Monoclinic MgY2ZnCd3 from first principles

This crystal was modelled from MgY2Zn4 (C2/m) by replacing 75% of the Zn by Cd in an ordered pattern.

Structure relaxed by r2SCAN in a DFT program. Relaxed separately: PBEsol and the machine-learned potential PET-MAD-S 1.6.

Computing times, on virtual CPUs of a shared AMD EPYC server
Method | k-points | One run
r2SCAN | 10×10×7 | 4.4 min on 2 CPUs
PBEsol | 10×10×7 | 4.7 min on 1 CPU
PET-MAD-S 1.6 | n/a | under 1 s on 1 CPU
One run is the wall time to compute the 7-atom cell from scratch, at fixed geometry with those k-points, plus any analysis of its bands, orbitals and charges, which differs between methods.

The density of states is a broadened average over interpolated bands, and can be 20% or more from the value at the Fermi level itself.

data_MgY2ZnCd3
_symmetry_space_group_name_H-M 'Cm'
_symmetry_Int_Tables_number 8
_cell_length_a 10.752
_cell_length_b 4.73
_cell_length_c 6.727
_cell_angle_alpha 90
_cell_angle_beta 108.79
_cell_angle_gamma 90
loop_
_atom_site_label
_atom_site_fract_x
_atom_site_fract_y
_atom_site_fract_z
Mg1 0.9957 0 0.0098
Zn1 0.109 0 0.4301
Cd1 0.9085 0 0.5674
Cd2 0.346 0 0.7621
Cd3 0.6471 0 0.2399
Y1 0.3456 0 0.2392
Y2 0.6481 0 0.7515

Formation energy (eV/atom): r2SCAN gives −0.317, PBEsol gives −0.298, PET-MAD-S 1.6 gives −0.329
Volume per atom (Å³): r2SCAN gives 23.14, PBEsol gives 22.42, PET-MAD-S 1.6 gives 23.11
Bulk modulus (GPa): r2SCAN gives 62, PBEsol gives 64, PET-MAD-S 1.6 gives 58
Density of states within 0.4 eV of E_F (states/eV per atom): r2SCAN gives 0.57, PBEsol gives 0.61
Shear modulus (GPa): r2SCAN gives 27, PBEsol gives 28, PET-MAD-S 1.6 gives 25
Debye temperature from elasticity (K): r2SCAN gives 244, PBEsol gives 245, PET-MAD-S 1.6 gives 235

It has no band gap in r2SCAN.

At 0 K, PBEsol finds no imaginary vibration at the zone centre. Its r2SCAN energy of mixing from MgY2Zn4 and MgY2Cd4 in the C2/m structure is +6 meV/atom.